Relaxed structures: Ce2Cl3Br3

A uniaxial stress strained Ce2Cl3Br3 along [010]. Positive strain is tensile. Indices refer to the conventional cell of the ordered crystal (Pm). The atoms and the rest of the lattice relaxed, so that the only stress is the imposed one.

Ce2Cl3Br3 (Pm), -1.2% uniaxial strain along [010], spin-polarized, relaxed in PBE (VASP):
{"group": "Pm", "cell": {"a": 7.736, "b": 4.26, "c": 8.036, "beta": 118.32}, "sites": [["Br", "1a", 0.3804, 0, 0.0885], ["Br", "1b", 0.0817, 0.5, 0.703], ["Br", "1b", 0.6293, 0.5, 0.9113], ["Ce", "1a", 0.3384, 0, 0.661], ["Ce", "1b", 0.6687, 0.5, 0.3326], ["Cl", "1a", 0.6819, 0, 0.5846], ["Cl", "1a", 0.9122, 0, 0.3121], ["Cl", "1b", 0.3073, 0.5, 0.407]]}

Ce2Cl3Br3 (Pm), -2.4% uniaxial strain along [010], spin-polarized, relaxed in PBE (VASP):
{"group": "Pm", "cell": {"a": 7.795, "b": 4.208, "c": 8.102, "beta": 118.35}, "sites": [["Br", "1a", 0.3812, 0, 0.09], ["Br", "1b", 0.0831, 0.5, 0.7028], ["Br", "1b", 0.6285, 0.5, 0.9101], ["Ce", "1a", 0.3394, 0, 0.6614], ["Ce", "1b", 0.6689, 0.5, 0.3329], ["Cl", "1a", 0.6826, 0, 0.5843], ["Cl", "1a", 0.91, 0, 0.3109], ["Cl", "1b", 0.3064, 0.5, 0.4076]]}

Ce2Cl3Br3 (Pm), -3.6% uniaxial strain along [010], spin-polarized, relaxed in PBE (VASP):
{"group": "Pm", "cell": {"a": 7.859, "b": 4.156, "c": 8.177, "beta": 118.39}, "sites": [["Br", "1a", 0.3821, 0, 0.0918], ["Br", "1b", 0.0847, 0.5, 0.7025], ["Br", "1b", 0.6276, 0.5, 0.9086], ["Ce", "1a", 0.3405, 0, 0.6617], ["Ce", "1b", 0.6689, 0.5, 0.3334], ["Cl", "1a", 0.6833, 0, 0.5839], ["Cl", "1a", 0.9075, 0, 0.3096], ["Cl", "1b", 0.3054, 0.5, 0.4083]]}

Ce2Cl3Br3 (Pm), -3.6% uniaxial strain along [010], other dimensions held, spin-polarized, relaxed in PBE (VASP):
{"group": "Pm", "cell": {"a": 7.681, "b": 4.156, "c": 7.976, "beta": 118.3}, "sites": [["Br", "1a", 0.3754, 0, 0.0871], ["Br", "1b", 0.08, 0.5, 0.706], ["Br", "1b", 0.6348, 0.5, 0.9132], ["Ce", "1a", 0.3385, 0, 0.6621], ["Ce", "1b", 0.6686, 0.5, 0.3317], ["Cl", "1a", 0.6847, 0, 0.5879], ["Cl", "1a", 0.9141, 0, 0.309], ["Cl", "1b", 0.3039, 0.5, 0.403]]}
